Relaxed structures: IrCo14Pt

One point defect at a time was put into IrCo14Pt: Co vacancy (site 1 of 5); Co vacancy (site 2 of 5); Ir-on-Co antisite (site 3 of 5). The perfect cell has 32 atoms. Its lattice was held, and the atoms relaxed.

IrCo14Pt (P4/mmm), spin-polarized, relaxed in PBEsol:
{"group": "P4/mmm", "cell": {"a": 5.005, "c": 7.034}, "sites": [["Co", "1a", 0, 0, 0], ["Co", "1c", 0.5, 0.5, 0], ["Co", "2e", 0, 0.5, 0.5], ["Co", "2f", 0, 0.5, 0], ["Co", "8r", 0.2488, 0.2488, 0.2394], ["Ir", "1b", 0, 0, 0.5], ["Pt", "1d", 0.5, 0.5, 0.5]]}

A neutral Co vacancy (site 1 of 5) in IrCo14Pt (P4/mmm), 32-atom cell, spin-polarized, relaxed in PBEsol:
{"group": "I4/mmm", "cell": {"a": 7.078, "c": 14.068}, "sites": [["Co", "2b", 0, 0, 0.5], ["Co", "4c", 0, 0.5, 0], ["Co", "8f", 0.25, 0.25, 0.25], ["Co", "8h", 0.2491, 0.2491, 0.5], ["Co", "16n", 0, 0.2456, 0.1168], ["Co", "16n", 0, 0.2478, 0.3797], ["Ir", "4e", 0, 0, 0.2478], ["Pt", "4d", 0, 0.5, 0.25]]}

A neutral Co vacancy (site 2 of 5) in IrCo14Pt (P4/mmm), 32-atom cell, spin-polarized, relaxed in PBEsol:
{"group": "I4/mmm", "cell": {"a": 7.078, "c": 14.068}, "sites": [["Co", "2b", 0, 0, 0.5], ["Co", "4c", 0, 0.5, 0], ["Co", "8f", 0.25, 0.25, 0.25], ["Co", "8h", 0.2496, 0.2496, 0.5], ["Co", "16n", 0, 0.2479, 0.1175], ["Co", "16n", 0, 0.2506, 0.3801], ["Ir", "4d", 0, 0.5, 0.25], ["Pt", "4e", 0, 0, 0.2485]]}

A neutral Ir-on-Co antisite (site 3 of 5) in IrCo14Pt (P4/mmm), 32-atom cell, spin-polarized, relaxed in PBEsol:
{"group": "Fmmm", "cell": {"a": 10.009, "b": 10.009, "c": 14.068}, "sites": [["Co", "4b", 0, 0, 0.5], ["Co", "8c", 0, 0.25, 0.25], ["Co", "8d", 0.25, 0, 0.25], ["Co", "8e", 0.25, 0.25, 0], ["Co", "8f", 0.25, 0.25, 0.25], ["Co", "8i", 0, 0, 0.2494], ["Co", "32p", 0.1255, 0.124, 0.369], ["Co", "32p", 0.1274, 0.1262, 0.131], ["Ir", "4a", 0, 0, 0], ["Ir", "8g", 0.2452, 0, 0.5], ["Pt", "8h", 0, 0.2442, 0.5]]}
